Relaxed structures: PtNi3Si4

In PtNi3Si4, a fraction x of the Pt atoms was replaced by Co. Every composition used one cell of 16 atoms with 2 of these sites, and the atoms and the lattice relaxed.

PtNi3Si4 (Pm), relaxed in r2SCAN (VASP):
{"group": "Pm", "cell": {"a": 5.246, "b": 3.403, "c": 11.42, "beta": 90.09}, "sites": [["Ni", "1a", 0.0025, 0, 0.1012], ["Ni", "1a", 0.0058, 0, 0.59], ["Ni", "1a", 0.5057, 0, 0.1607], ["Ni", "1b", 0.4922, 0.5, 0.3413], ["Ni", "1b", 0.4991, 0.5, 0.8503], ["Ni", "1b", 0.9892, 0.5, 0.4011], ["Pt", "1a", 0.5079, 0, 0.6504], ["Pt", "1b", 0.9968, 0.5, 0.9099], ["Si", "1a", 0.1769, 0, 0.2909], ["Si", "1a", 0.1836, 0, 0.7897], ["Si", "1a", 0.6634, 0, 0.9706], ["Si", "1a", 0.689, 0, 0.4458], ["Si", "1b", 0.3124, 0.5, 0.5274], ["Si", "1b", 0.3256, 0.5, 0.0541], ["Si", "1b", 0.8198, 0.5, 0.2102], ["Si", "1b", 0.83, 0.5, 0.7063]]}

CoPtNi6Si8 (Pm), relaxed in PBEsol (VASP):
{"group": "Pm", "cell": {"a": 5.161, "b": 3.349, "c": 11.249, "beta": 90.21}, "sites": [["Co", "1a", 0.5116, 0, 0.6497], ["Ni", "1a", 0.0053, 0, 0.1005], ["Ni", "1a", 0.0107, 0, 0.5901], ["Ni", "1a", 0.5089, 0, 0.1609], ["Ni", "1b", 0.4913, 0.5, 0.3436], ["Ni", "1b", 0.4948, 0.5, 0.8434], ["Ni", "1b", 0.9921, 0.5, 0.4071], ["Pt", "1b", 0.995, 0.5, 0.9047], ["Si", "1a", 0.1796, 0, 0.2955], ["Si", "1a", 0.1929, 0, 0.7794], ["Si", "1a", 0.6638, 0, 0.9656], ["Si", "1a", 0.6767, 0, 0.4574], ["Si", "1b", 0.3243, 0.5, 0.052], ["Si", "1b", 0.3262, 0.5, 0.541], ["Si", "1b", 0.8049, 0.5, 0.6965], ["Si", "1b", 0.8218, 0.5, 0.2128]]}

CoPtNi6Si8 (Pm), relaxed in r2SCAN (VASP):
{"group": "Pm", "cell": {"a": 5.168, "b": 3.345, "c": 11.339, "beta": 90.21}, "sites": [["Co", "1a", 0.5098, 0, 0.6492], ["Ni", "1a", 0.004, 0, 0.1013], ["Ni", "1a", 0.0089, 0, 0.5911], ["Ni", "1a", 0.5072, 0, 0.1599], ["Ni", "1b", 0.4931, 0.5, 0.3446], ["Ni", "1b", 0.4959, 0.5, 0.8442], ["Ni", "1b", 0.9939, 0.5, 0.4062], ["Pt", "1b", 0.9962, 0.5, 0.9038], ["Si", "1a", 0.1796, 0, 0.294], ["Si", "1a", 0.1926, 0, 0.7786], ["Si", "1a", 0.6645, 0, 0.9668], ["Si", "1a", 0.6764, 0, 0.4588], ["Si", "1b", 0.3252, 0.5, 0.05], ["Si", "1b", 0.3269, 0.5, 0.5397], ["Si", "1b", 0.804, 0.5, 0.6977], ["Si", "1b", 0.822, 0.5, 0.2141]]}

CoNi3Si4 (Pm), relaxed in PBEsol (VASP):
{"group": "Pm", "cell": {"a": 5.105, "b": 3.276, "c": 11.21, "beta": 90.03}, "sites": [["Co", "1a", 0.5069, 0, 0.6553], ["Co", "1b", 0.9923, 0.5, 0.9035], ["Ni", "1a", 0.0083, 0, 0.5939], ["Ni", "1a", 0.0094, 0, 0.0953], ["Ni", "1a", 0.5083, 0, 0.1547], ["Ni", "1b", 0.4902, 0.5, 0.8455], ["Ni", "1b", 0.4925, 0.5, 0.3442], ["Ni", "1b", 0.9922, 0.5, 0.406], ["Si", "1a", 0.1782, 0, 0.7907], ["Si", "1a", 0.1813, 0, 0.2912], ["Si", "1a", 0.6753, 0, 0.4627], ["Si", "1a", 0.6903, 0, 0.9559], ["Si", "1b", 0.3179, 0.5, 0.0377], ["Si", "1b", 0.3226, 0.5, 0.5445], ["Si", "1b", 0.8144, 0.5, 0.7099], ["Si", "1b", 0.8198, 0.5, 0.2088]]}

CoNi3Si4 (Pm), relaxed in r2SCAN (VASP):
{"group": "Pm", "cell": {"a": 5.1, "b": 3.278, "c": 11.292, "beta": 90.03}, "sites": [["Co", "1a", 0.5057, 0, 0.6546], ["Co", "1b", 0.9932, 0.5, 0.9026], ["Ni", "1a", 0.0071, 0, 0.5949], ["Ni", "1a", 0.0081, 0, 0.096], ["Ni", "1a", 0.5072, 0, 0.1537], ["Ni", "1b", 0.4915, 0.5, 0.8463], ["Ni", "1b", 0.4937, 0.5, 0.3451], ["Ni", "1b", 0.9936, 0.5, 0.4052], ["Si", "1a", 0.1777, 0, 0.7898], ["Si", "1a", 0.1812, 0, 0.2901], ["Si", "1a", 0.6749, 0, 0.4639], ["Si", "1a", 0.69, 0, 0.9569], ["Si", "1b", 0.3179, 0.5, 0.0366], ["Si", "1b", 0.3234, 0.5, 0.5435], ["Si", "1b", 0.8148, 0.5, 0.7109], ["Si", "1b", 0.8201, 0.5, 0.21]]}
